Computed properties of NbMoAl10 (R-3)

The starting structure is that of MoAl5 (R-3c), with 1/2 of the Mo replaced by Nb in one ordered arrangement.

Method
We optimised the atoms and lattice with plane-wave PBE in our DFT code, keeping the symmetry. For comparison we relaxed it with the machine-learned potential MACE-MPA-0.

Computing times, on virtual CPUs of a shared Intel Xeon (Granite Rapids) server
Method | k-points | One run
PBE (our DFT code) | 8×8×8 | 80 s on 1 CPU
r2SCAN (VASP) | 8×8×8 | not given
MACE-MPA-0 | n/a | under 1 s on 1 CPU
One run is the wall time to compute the 12-atom cell from scratch, at fixed geometry with those k-points, plus any analysis of its bands, orbitals and charges, which differs between methods.

The density of states is a broadened average over interpolated bands, and can be 20% or more from the value at the Fermi level itself.

Properties
Property | Method and value
Formation energy (eV/atom) | PBE gives −0.247, MACE-MPA-0 gives −0.261
Volume per atom (Å³) | PBE gives 15.93, MACE-MPA-0 gives 15.46
Bulk modulus (GPa) | MACE-MPA-0 gives 135
Density of states within 0.4 eV of E_F (states/eV per atom) | PBE gives 0.23

It has no band gap in PBE, and the states at the Fermi level are mainly Al p, Mo d and Nb d.

Stability
At 0 K, MACE-MPA-0 finds no imaginary vibration in a supercell of 48 atoms.

Structure
data_NbMoAl10
_symmetry_space_group_name_H-M 'R-3'
_symmetry_Int_Tables_number 148
_cell_length_a 5
_cell_length_b 5
_cell_length_c 26.489
_cell_angle_alpha 90
_cell_angle_beta 90
_cell_angle_gamma 120
loop_
_atom_site_label
_atom_site_fract_x
_atom_site_fract_y
_atom_site_fract_z
Al1 0 0 0.3302
Al2 0.011 0.3371 0.084
Al3 0 0 0.1697
Nb1 0 0 0
Mo1 0 0 0.5